Relaxed structures: TiSi2

A uniaxial stress strained TiSi2 along [100]. Positive strain is tensile. The atoms and the rest of the lattice relaxed, so that the only stress is the imposed one.

TiSi2 (Fddd), -1.5% uniaxial strain along [100], relaxed in PBE (GPAW):
{"group": "Fddd", "origin": 2, "cell": {"a": 4.737, "b": 8.272, "c": 8.611}, "sites": [["Si", "16f", 0.125, 0.2875, 0.125], ["Ti", "8b", 0.125, 0.125, 0.625]]}

TiSi2 (Fddd), -0.75% uniaxial strain along [100], relaxed in PBE (GPAW):
{"group": "Fddd", "origin": 2, "cell": {"a": 4.773, "b": 8.267, "c": 8.597}, "sites": [["Si", "16f", 0.125, 0.2876, 0.125], ["Ti", "8b", 0.125, 0.125, 0.625]]}

TiSi2 (Fddd), +0.75% uniaxial strain along [100], relaxed in PBE (GPAW):
{"group": "Fddd", "origin": 2, "cell": {"a": 4.845, "b": 8.259, "c": 8.568}, "sites": [["Si", "16f", 0.125, 0.2881, 0.125], ["Ti", "8b", 0.125, 0.125, 0.625]]}

TiSi2 (Fddd), +1.5% uniaxial strain along [100], relaxed in PBE (GPAW):
{"group": "Fddd", "origin": 2, "cell": {"a": 4.881, "b": 8.256, "c": 8.553}, "sites": [["Si", "16f", 0.125, 0.2884, 0.125], ["Ti", "8b", 0.125, 0.125, 0.625]]}

TiSi2 (Fddd), +1.5% uniaxial strain along [100], other dimensions held, relaxed in PBE (GPAW):
{"group": "Fddd", "origin": 2, "cell": {"a": 4.881, "b": 8.264, "c": 8.581}, "sites": [["Si", "16f", 0.125, 0.2882, 0.125], ["Ti", "8b", 0.125, 0.125, 0.625]]}
